Relaxed structures: Mo4S4SeTe3

In Mo4S4SeTe3, one Te atom in 9 (site 3 of 3) was replaced by Br or Sb. All runs used one cell of 36 atoms, in which the atoms and the lattice relaxed.

Br substituting for Te (site 3 of 3) in Mo4S4SeTe3 (P3m1), 1 in 9, spin-polarized, relaxed in rev-vdW-DF2 (VASP):
{"group": "P31m", "cell": {"a": 5.73, "c": 26.119}, "sites": [["Br", "1a", 0, 0, 0.5724], ["Mo", "1a", 0, 0, 0.3625], ["Mo", "1a", 0, 0, 0.8819], ["Mo", "2b", "1/3", "2/3", 0.3626], ["Mo", "2b", "1/3", "2/3", 0.8819], ["Mo", "3c", 0, 0.6667, 0.1094], ["Mo", "3c", 0, 0.6688, 0.6425], ["S", "1a", 0, 0, 0.0526], ["S", "1a", 0, 0, 0.6999], ["S", "2b", "1/3", "2/3", 0.0526], ["S", "2b", "1/3", "2/3", 0.6995], ["S", "3c", 0, 0.6664, 0.3054], ["S", "3c", 0, 0.6666, 0.9396], ["Se", "3c", 0, 0.6667, 0.8173], ["Te", "1a", 0, 0, 0.1834], ["Te", "2b", "1/3", "2/3", 0.1834], ["Te", "2b", "1/3", "2/3", 0.5674], ["Te", "3c", 0, 0.6674, 0.4366]]}

Sb substituting for Te (site 3 of 3) in Mo4S4SeTe3 (P3m1), 1 in 9, relaxed in rev-vdW-DF2 (VASP):
{"group": "P31m", "cell": {"a": 5.759, "c": 25.877}, "sites": [["Mo", "1a", 0, 0, 0.3632], ["Mo", "1a", 0, 0, 0.8806], ["Mo", "2b", "1/3", "2/3", 0.3628], ["Mo", "2b", "1/3", "2/3", 0.8806], ["Mo", "3c", 0, 0.6667, 0.1088], ["Mo", "3c", 0, 0.6688, 0.6453], ["S", "1a", 0, 0, 0.0519], ["S", "1a", 0, 0, 0.7007], ["S", "2b", "1/3", "2/3", 0.0519], ["S", "2b", "1/3", "2/3", 0.7004], ["S", "3c", 0, 0.6667, 0.9385], ["S", "3c", 0, 0.6671, 0.3056], ["Sb", "1a", 0, 0, 0.5676], ["Se", "3c", 0, 0.6667, 0.8156], ["Te", "1a", 0, 0, 0.1834], ["Te", "2b", "1/3", "2/3", 0.1834], ["Te", "2b", "1/3", "2/3", 0.5704], ["Te", "3c", 0, 0.6662, 0.4375]]}
